Relaxed structures: HfZr2TiTe8

Hydrostatic pressure was applied to HfZr2TiTe8. The atoms and the lattice relaxed at each pressure.

HfZr2TiTe8 (P2/m), at 2 GPa, relaxed in r2SCAN+D3(BJ):
{"group": "P2/m", "cell": {"a": 6.704, "b": 3.875, "c": 12.955, "beta": 90.05}, "sites": [["Hf", "1h", 0.5, 0.5, 0.5], ["Te", "2m", 0.3256, 0, 0.6332], ["Te", "2m", 0.3333, 0, 0.1396], ["Te", "2n", 0.1584, 0.5, 0.3701], ["Te", "2n", 0.1663, 0.5, 0.8612], ["Ti", "1c", 0, 0, 0.5], ["Zr", "1a", 0, 0, 0], ["Zr", "1e", 0.5, 0.5, 0]]}

HfZr2TiTe8 (P2/m), at 2 GPa, relaxed in rVV10:
{"group": "P2/m", "cell": {"a": 6.773, "b": 3.907, "c": 13.087, "beta": 90.1}, "sites": [["Hf", "1h", 0.5, 0.5, 0.5], ["Te", "2m", 0.3256, 0, 0.6344], ["Te", "2m", 0.3333, 0, 0.1407], ["Te", "2n", 0.1584, 0.5, 0.369], ["Te", "2n", 0.1663, 0.5, 0.8602], ["Ti", "1c", 0, 0, 0.5], ["Zr", "1a", 0, 0, 0], ["Zr", "1e", 0.5, 0.5, 0]]}

HfZr2TiTe8 (P2/m), at 2 GPa, relaxed in HSE06+D3(BJ):
{"group": "P2/m", "cell": {"a": 6.533, "b": 3.767, "c": 12.574, "beta": 90.09}, "sites": [["Hf", "1h", 0.5, 0.5, 0.5], ["Te", "2m", 0.3243, 0, 0.6388], ["Te", "2m", 0.3332, 0, 0.1454], ["Te", "2n", 0.1573, 0.5, 0.3648], ["Te", "2n", 0.1664, 0.5, 0.8558], ["Ti", "1c", 0, 0, 0.5], ["Zr", "1a", 0, 0, 0], ["Zr", "1e", 0.5, 0.5, 0]]}

HfZr2TiTe8 (P2/m), at 4 GPa, relaxed in r2SCAN+D3(BJ):
{"group": "P2/m", "cell": {"a": 6.623, "b": 3.822, "c": 12.733, "beta": 90.08}, "sites": [["Hf", "1h", 0.5, 0.5, 0.5], ["Te", "2m", 0.3255, 0, 0.636], ["Te", "2m", 0.3333, 0, 0.1428], ["Te", "2n", 0.1584, 0.5, 0.3673], ["Te", "2n", 0.1663, 0.5, 0.8581], ["Ti", "1c", 0, 0, 0.5], ["Zr", "1a", 0, 0, 0], ["Zr", "1e", 0.5, 0.5, 0]]}

HfZr2TiTe8 (P2/m), at 4 GPa, relaxed in rVV10:
{"group": "P2/m", "cell": {"a": 6.685, "b": 3.852, "c": 12.904, "beta": 90.13}, "sites": [["Hf", "1h", 0.5, 0.5, 0.5], ["Te", "2m", 0.3255, 0, 0.6368], ["Te", "2m", 0.3333, 0, 0.1436], ["Te", "2n", 0.1583, 0.5, 0.3666], ["Te", "2n", 0.1662, 0.5, 0.8575], ["Ti", "1c", 0, 0, 0.5], ["Zr", "1a", 0, 0, 0], ["Zr", "1e", 0.5, 0.5, 0]]}

HfZr2TiTe8 (P2/m), at 4 GPa, relaxed in HSE06+D3(BJ):
{"group": "P2/m", "cell": {"a": 6.456, "b": 3.717, "c": 12.448, "beta": 90.14}, "sites": [["Hf", "1h", 0.5, 0.5, 0.5], ["Te", "2m", 0.3244, 0, 0.6408], ["Te", "2m", 0.3333, 0, 0.1477], ["Te", "2n", 0.1572, 0.5, 0.3629], ["Te", "2n", 0.1662, 0.5, 0.8537], ["Ti", "1c", 0, 0, 0.5], ["Zr", "1a", 0, 0, 0], ["Zr", "1e", 0.5, 0.5, 0]]}

HfZr2TiTe8 (P2/m), at 8 GPa, relaxed in r2SCAN+D3(BJ):
{"group": "P2/m", "cell": {"a": 6.482, "b": 3.733, "c": 12.47, "beta": 90.16}, "sites": [["Hf", "1h", 0.5, 0.5, 0.5], ["Te", "2m", 0.3255, 0, 0.6399], ["Te", "2m", 0.3333, 0, 0.1473], ["Te", "2n", 0.1582, 0.5, 0.3635], ["Te", "2n", 0.1661, 0.5, 0.854], ["Ti", "1c", 0, 0, 0.5], ["Zr", "1a", 0, 0, 0], ["Zr", "1e", 0.5, 0.5, 0]]}

HfZr2TiTe8 (P2/m), at 8 GPa, relaxed in rVV10:
{"group": "P2/m", "cell": {"a": 6.528, "b": 3.763, "c": 12.675, "beta": 90.15}, "sites": [["Hf", "1h", 0.5, 0.5, 0.5], ["Te", "2m", 0.3254, 0, 0.6403], ["Te", "2m", 0.3332, 0, 0.1476], ["Te", "2n", 0.1581, 0.5, 0.3632], ["Te", "2n", 0.1662, 0.5, 0.8538], ["Ti", "1c", 0, 0, 0.5], ["Zr", "1a", 0, 0, 0], ["Zr", "1e", 0.5, 0.5, 0]]}

HfZr2TiTe8 (P2/m), at 8 GPa, relaxed in HSE06+D3(BJ):
{"group": "P2/m", "cell": {"a": 6.315, "b": 3.642, "c": 12.28, "beta": 90.15}, "sites": [["Hf", "1h", 0.5, 0.5, 0.5], ["Te", "2m", 0.3246, 0, 0.6436], ["Te", "2m", 0.3333, 0, 0.1509], ["Te", "2n", 0.1573, 0.5, 0.3601], ["Te", "2n", 0.166, 0.5, 0.8507], ["Ti", "1c", 0, 0, 0.5], ["Zr", "1a", 0, 0, 0], ["Zr", "1e", 0.5, 0.5, 0]]}
